Relaxed structures: AuSn4Sb5

In AuSn4Sb5, a fraction x of the Au atoms was replaced by Ni. Every composition used one cell of 20 atoms with 2 of these sites, and the atoms and the lattice relaxed.

AuSn4Sb5 (Fmmm), relaxed in r2SCAN:
{"group": "Fmmm", "cell": {"a": 6.053, "b": 6.072, "c": 30.156}, "sites": [["Au", "4a", 0, 0, 0], ["Sb", "4b", 0, 0, 0.5], ["Sb", "8i", 0, 0, 0.0919], ["Sb", "8i", 0, 0, 0.3004], ["Sn", "8i", 0, 0, 0.1968], ["Sn", "8i", 0, 0, 0.4004]]}

AuSn4Sb5 (Fmmm), relaxed in PBEsol:
{"group": "Fmmm", "cell": {"a": 5.993, "b": 6.019, "c": 29.958}, "sites": [["Au", "4a", 0, 0, 0], ["Sb", "4b", 0, 0, 0.5], ["Sb", "8i", 0, 0, 0.0912], ["Sb", "8i", 0, 0, 0.2994], ["Sn", "8i", 0, 0, 0.1958], ["Sn", "8i", 0, 0, 0.3996]]}

AuSn4Sb5 (Fmmm), relaxed in HSE06:
{"group": "Fmmm", "cell": {"a": 6.031, "b": 6.053, "c": 30.044}, "sites": [["Au", "4a", 0, 0, 0], ["Sb", "4b", 0, 0, 0.5], ["Sb", "8i", 0, 0, 0.0916], ["Sb", "8i", 0, 0, 0.3002], ["Sn", "8i", 0, 0, 0.1963], ["Sn", "8i", 0, 0, 0.4]]}

NiAuSn8Sb10 (Cmmm), unstable to distortion according to a learned potential, relaxed in PBEsol:
{"group": "Cmmm", "cell": {"a": 5.956, "b": 29.762, "c": 5.994}, "sites": [["Au", "2c", 0, 0.5, 0.5], ["Ni", "2a", 0, 0, 0], ["Sb", "2b", 0, 0.5, 0], ["Sb", "2d", 0, 0, 0.5], ["Sb", "4i", 0, 0.0839, 0], ["Sb", "4i", 0, 0.2978, 0], ["Sb", "4j", 0, 0.2005, 0.5], ["Sb", "4j", 0, 0.4086, 0.5], ["Sn", "4i", 0, 0.1913, 0], ["Sn", "4i", 0, 0.3985, 0], ["Sn", "4j", 0, 0.1006, 0.5], ["Sn", "4j", 0, 0.3049, 0.5]]}

NiAuSn8Sb10 (Cmmm), unstable to distortion according to a learned potential, relaxed in HSE06:
{"group": "Cmmm", "cell": {"a": 5.997, "b": 29.889, "c": 6.024}, "sites": [["Au", "2c", 0, 0.5, 0.5], ["Ni", "2a", 0, 0, 0], ["Sb", "2b", 0, 0.5, 0], ["Sb", "2d", 0, 0, 0.5], ["Sb", "4i", 0, 0.0846, 0], ["Sb", "4i", 0, 0.2996, 0], ["Sb", "4j", 0, 0.1996, 0.5], ["Sb", "4j", 0, 0.4083, 0.5], ["Sn", "4i", 0, 0.194, 0], ["Sn", "4i", 0, 0.3997, 0], ["Sn", "4j", 0, 0.1, 0.5], ["Sn", "4j", 0, 0.3042, 0.5]]}

NiSn4Sb5 (Fmmm), relaxed in r2SCAN:
{"group": "Fmmm", "cell": {"a": 5.99, "b": 6.023, "c": 29.806}, "sites": [["Ni", "4a", 0, 0, 0], ["Sb", "4b", 0, 0, 0.5], ["Sb", "8i", 0, 0, 0.0851], ["Sb", "8i", 0, 0, 0.3001], ["Sn", "8i", 0, 0, 0.1948], ["Sn", "8i", 0, 0, 0.4001]]}

NiSn4Sb5 (Fmmm), relaxed in PBEsol:
{"group": "Fmmm", "cell": {"a": 5.913, "b": 5.96, "c": 29.579}, "sites": [["Ni", "4a", 0, 0, 0], ["Sb", "4b", 0, 0, 0.5], ["Sb", "8i", 0, 0, 0.084], ["Sb", "8i", 0, 0, 0.2976], ["Sn", "8i", 0, 0, 0.1908], ["Sn", "8i", 0, 0, 0.3983]]}

NiSn4Sb5 (Fmmm), relaxed in HSE06:
{"group": "Fmmm", "cell": {"a": 5.959, "b": 5.992, "c": 29.697}, "sites": [["Ni", "4a", 0, 0, 0], ["Sb", "4b", 0, 0, 0.5], ["Sb", "8i", 0, 0, 0.0848], ["Sb", "8i", 0, 0, 0.2994], ["Sn", "8i", 0, 0, 0.1933], ["Sn", "8i", 0, 0, 0.3994]]}
